Relaxed structures: Ti3Pt2NiGe3

Films of Ti3Pt2NiGe3 with (11-20) faces were cut to different thicknesses. Each has the bulk's composition, and bare surfaces. Indices refer to the conventional cell of the ordered crystal (P3m1). On the cubic axes of the simpler crystal in which Ni and Pt aren't told apart, (11-20) is of the type {110}. The in-plane lattice was held at the bulk's, and all atoms relaxed.

Ti3Pt2NiGe3 (P3m1), relaxed in r2SCAN+rVV10:
{"group": "P3m1", "cell": {"a": 4.121, "c": 10.112}, "sites": [["Ge", "1a", 0, 0, 0.1535], ["Ge", "1b", "1/3", "2/3", 0.5001], ["Ge", "1c", "2/3", "1/3", 0.8435], ["Ni", "1a", 0, 0, 0.9159], ["Pt", "1b", "1/3", "2/3", 0.2457], ["Pt", "1c", "2/3", "1/3", 0.5884], ["Ti", "1a", 0, 0, 0.678], ["Ti", "1b", "1/3", "2/3", 0.9913], ["Ti", "1c", "2/3", "1/3", 0.3336]]}

The (11-20) surface of Ti3Pt2NiGe3 (P3m1), 4.1 Å film, relaxed in r2SCAN:
18
Lattice="10.1401 0 0 0 7.1569 0 0 0 15.0563" pbc="T T F"
Ge 4.992 3.676 6.341
Pt 4.249 1.149 6.45
Ge 8.513 6.058 6.434
Ge 1.614 1.152 6.499
Pt 7.598 3.605 6.47
Ti 6.806 1.149 6.633
Ni 0.844 5.961 6.63
Ti 0.066 3.559 6.716
Ti 3.343 5.897 6.723
Ti 3.343 2.319 8.333
Ti 0.066 7.137 8.34
Ni 0.844 2.383 8.426
Ti 6.806 4.727 8.423
Pt 7.598 0.027 8.586
Ge 8.513 2.48 8.623
Ge 1.614 4.73 8.558
Pt 4.249 4.728 8.606
Ge 4.992 0.097 8.715

The (11-20) surface of Ti3Pt2NiGe3 (P3m1), 4.1 Å film, relaxed in PBEsol:
18
Lattice="10.0933 0 0 0 7.1233 0 0 0 15.0563" pbc="T T F"
Ge 4.969 3.643 6.349
Pt 4.234 1.135 6.445
Ge 1.637 1.086 6.522
Pt 7.548 3.616 6.463
Ge 8.487 6.044 6.46
Ti 6.767 1.171 6.633
Ti 0.04 3.588 6.703
Ni 0.847 5.912 6.68
Ti 3.32 5.86 6.73
Ti 3.32 2.298 8.327
Ti 0.04 0.026 8.353
Ni 0.847 2.35 8.376
Ti 6.767 4.733 8.424
Ge 1.637 4.648 8.534
Pt 7.548 0.054 8.593
Ge 8.487 2.482 8.596
Pt 4.234 4.697 8.611
Ge 4.969 0.082 8.708

The (11-20) surface of Ti3Pt2NiGe3 (P3m1), 4.1 Å film, relaxed in r2SCAN+rVV10:
18
Lattice="10.112 0 0 0 7.1375 0 0 0 15.0563" pbc="T T F"
Ge 4.978 3.665 6.342
Pt 4.235 1.148 6.449
Ge 8.49 6.044 6.434
Ge 1.609 1.148 6.497
Pt 7.577 3.598 6.469
Ti 6.788 1.145 6.63
Ni 0.841 5.944 6.63
Ti 0.069 3.548 6.712
Ti 3.333 5.879 6.719
Ti 3.333 2.31 8.338
Ti 0.069 7.116 8.345
Ni 0.841 2.375 8.427
Ti 6.788 4.714 8.426
Pt 7.577 0.029 8.587
Ge 8.49 2.475 8.622
Ge 1.609 4.717 8.559
Pt 4.235 4.716 8.607
Ge 4.978 0.097 8.714

The (11-20) surface of Ti3Pt2NiGe3 (P3m1), 6.2 Å film, relaxed in r2SCAN:
27
Lattice="10.1401 0 0 0 7.1569 0 0 0 17.1126" pbc="T T F"
Ge 5.023 3.633 6.313
Ge 1.589 1.191 6.507
Ti 6.751 1.192 6.473
Ti 3.28 5.927 6.51
Ge 8.633 5.909 6.526
Pt 4.206 1.182 6.575
Ti 0.111 3.575 6.592
Pt 7.628 3.554 6.59
Ni 0.876 5.963 6.684
Ti 0.085 0.05 8.556
Pt 7.579 0.061 8.556
Ti 3.252 2.389 8.556
Ge 8.589 2.365 8.556
Ni 0.815 2.467 8.556
Ge 1.626 4.763 8.556
Pt 4.162 4.794 8.556
Ti 6.719 4.772 8.556
Ge 5.058 7.127 8.556
Ni 0.876 5.963 10.429
Pt 4.206 1.182 10.538
Ti 0.111 3.575 10.521
Pt 7.628 3.554 10.523
Ge 1.589 1.191 10.605
Ti 6.751 1.192 10.64
Ti 3.28 5.927 10.602
Ge 8.633 5.909 10.587
Ge 5.023 3.633 10.8

The (11-20) surface of Ti3Pt2NiGe3 (P3m1), 6.2 Å film, relaxed in PBEsol:
27
Lattice="10.0933 0 0 0 7.1233 0 0 0 17.1126" pbc="T T F"
Ge 5.015 3.601 6.347
Ge 1.579 1.171 6.51
Ti 6.7 1.212 6.488
Ti 3.253 5.914 6.524
Pt 4.17 1.187 6.569
Ti 0.12 3.549 6.593
Pt 7.593 3.545 6.588
Ge 8.62 5.849 6.579
Ni 0.881 5.931 6.682
Ti 0.087 0.054 8.556
Pt 7.548 0.06 8.556
Ni 0.814 2.444 8.556
Ti 3.232 2.383 8.556
Ge 8.547 2.364 8.556
Ge 1.608 4.739 8.556
Pt 4.142 4.77 8.556
Ti 6.682 4.762 8.556
Ge 5.025 7.109 8.556
Ni 0.881 5.931 10.431
Pt 4.17 1.187 10.543
Ti 0.12 3.549 10.52
Pt 7.593 3.545 10.524
Ge 8.62 5.849 10.533
Ge 1.579 1.171 10.603
Ti 6.7 1.212 10.625
Ti 3.253 5.914 10.589
Ge 5.015 3.601 10.766

The (11-20) surface of Ti3Pt2NiGe3 (P3m1), 6.2 Å film, relaxed in r2SCAN+rVV10:
27
Lattice="10.112 0 0 0 7.1375 0 0 0 17.1126" pbc="T T F"
Ge 5.011 3.622 6.318
Ge 1.584 1.186 6.512
Ti 6.739 1.18 6.469
Ti 3.271 5.908 6.509
Ge 8.602 5.903 6.519
Pt 4.195 1.178 6.576
Pt 7.607 3.545 6.59
Ti 0.111 3.567 6.592
Ni 0.872 5.946 6.684
Ti 0.083 0.049 8.556
Pt 7.557 0.062 8.556
Ti 3.243 2.381 8.556
Ge 8.564 2.361 8.556
Ni 0.812 2.461 8.556
Ge 1.62 4.753 8.556
Pt 4.151 4.78 8.556
Ti 6.703 4.758 8.556
Ge 5.042 7.11 8.556
Ni 0.872 5.946 10.429
Pt 4.195 1.178 10.537
Pt 7.607 3.545 10.522
Ti 0.111 3.567 10.521
Ge 1.584 1.186 10.601
Ti 6.739 1.18 10.643
Ti 3.271 5.908 10.604
Ge 8.602 5.903 10.594
Ge 5.011 3.622 10.794

The (11-20) surface of Ti3Pt2NiGe3 (P3m1), 8.2 Å film, relaxed in r2SCAN:
36
Lattice="10.1401 0 0 0 7.1569 0 0 0 19.1689" pbc="T T F"
Ge 5.04 3.627 6.342
Ge 1.602 1.156 6.541
Pt 4.194 1.188 6.545
Ti 6.743 1.205 6.458
Ti 3.28 5.921 6.519
Pt 7.644 3.539 6.577
Ti 0.122 3.552 6.624
Ge 8.655 5.862 6.563
Ni 0.876 5.956 6.702
Pt 7.598 0.046 8.525
Ti 3.256 2.401 8.515
Ti 6.732 4.789 8.519
Ge 5.056 7.155 8.538
Ti 0.068 0.047 8.554
Ni 0.834 2.431 8.585
Ge 8.571 2.391 8.575
Ge 1.609 4.78 8.591
Pt 4.172 4.787 8.562
Ge 1.609 1.202 10.578
Pt 4.172 1.208 10.607
Ti 6.732 1.211 10.65
Ti 0.068 3.626 10.615
Ge 5.056 3.576 10.631
Pt 7.598 3.625 10.644
Ni 0.834 6.01 10.584
Ge 8.571 5.97 10.594
Ti 3.256 5.979 10.654
Ni 0.876 2.377 12.467
Ti 0.122 7.13 12.545
Ti 3.28 2.342 12.65
Ge 8.655 2.284 12.606
Ge 1.602 4.734 12.628
Pt 4.194 4.767 12.624
Pt 7.644 7.117 12.592
Ti 6.743 4.783 12.711
Ge 5.04 0.048 12.827

The (11-20) surface of Ti3Pt2NiGe3 (P3m1), 8.2 Å film, relaxed in PBEsol:
36
Lattice="10.0933 0 0 0 7.1233 0 0 0 19.1689" pbc="T T F"
Ge 5.033 3.592 6.374
Pt 4.162 1.189 6.55
Ti 6.694 1.216 6.467
Ti 3.258 5.903 6.53
Ge 1.607 1.124 6.58
Ti 0.118 3.547 6.637
Pt 7.609 3.523 6.584
Ge 8.63 5.814 6.609
Ni 0.881 5.923 6.714
Ge 5.029 0.008 8.543
Pt 7.562 0.048 8.516
Ti 3.24 2.397 8.533
Ti 6.7 4.769 8.533
Ti 0.064 0.046 8.568
Ni 0.83 2.415 8.585
Ge 8.529 2.385 8.586
Ge 1.6 4.756 8.603
Pt 4.154 4.768 8.557
Ge 1.6 1.194 10.566
Pt 4.154 1.206 10.612
Ti 6.7 1.207 10.636
Ti 0.064 3.608 10.601
Ge 5.029 3.57 10.626
Ge 8.529 5.947 10.583
Ni 0.83 5.977 10.584
Ti 3.24 5.959 10.636
Pt 7.562 3.609 10.652
Ni 0.881 2.361 12.455
Ti 0.118 7.109 12.532
Ti 3.258 2.342 12.639
Ge 8.63 2.253 12.56
Ge 1.607 4.685 12.589
Pt 4.162 4.751 12.619
Pt 7.609 7.085 12.584
Ti 6.694 4.778 12.702
Ge 5.033 0.03 12.795

The (11-20) surface of Ti3Pt2NiGe3 (P3m1), 8.2 Å film, relaxed in r2SCAN+rVV10:
36
Lattice="10.112 0 0 0 7.1375 0 0 0 19.1689" pbc="T T F"
Ge 5.028 3.613 6.353
Pt 4.183 1.182 6.549
Ti 6.731 1.191 6.456
Ti 3.271 5.901 6.518
Ge 1.598 1.15 6.551
Ti 0.122 3.545 6.625
Pt 7.623 3.529 6.58
Ge 8.626 5.854 6.564
Ni 0.873 5.94 6.706
Ge 5.041 0 8.541
Pt 7.577 0.047 8.529
Ti 3.247 2.395 8.518
Ti 6.713 4.776 8.521
Ti 0.067 0.048 8.56
Ni 0.832 2.426 8.586
Ge 8.545 2.387 8.578
Ge 1.603 4.769 8.594
Pt 4.16 4.775 8.563
Ge 1.603 1.2 10.575
Pt 4.16 1.206 10.606
Ti 6.713 1.208 10.648
Ti 0.067 3.617 10.609
Ge 5.041 3.569 10.628
Pt 7.577 3.616 10.64
Ni 0.832 5.994 10.583
Ge 8.545 5.956 10.591
Ti 3.247 5.964 10.651
Ni 0.873 2.372 12.463
Ti 0.122 7.114 12.544
Ge 8.626 2.285 12.605
Ge 1.598 4.719 12.618
Pt 4.183 4.751 12.62
Pt 7.623 7.098 12.589
Ti 3.271 2.333 12.65
Ti 6.731 4.76 12.713
Ge 5.028 0.044 12.816
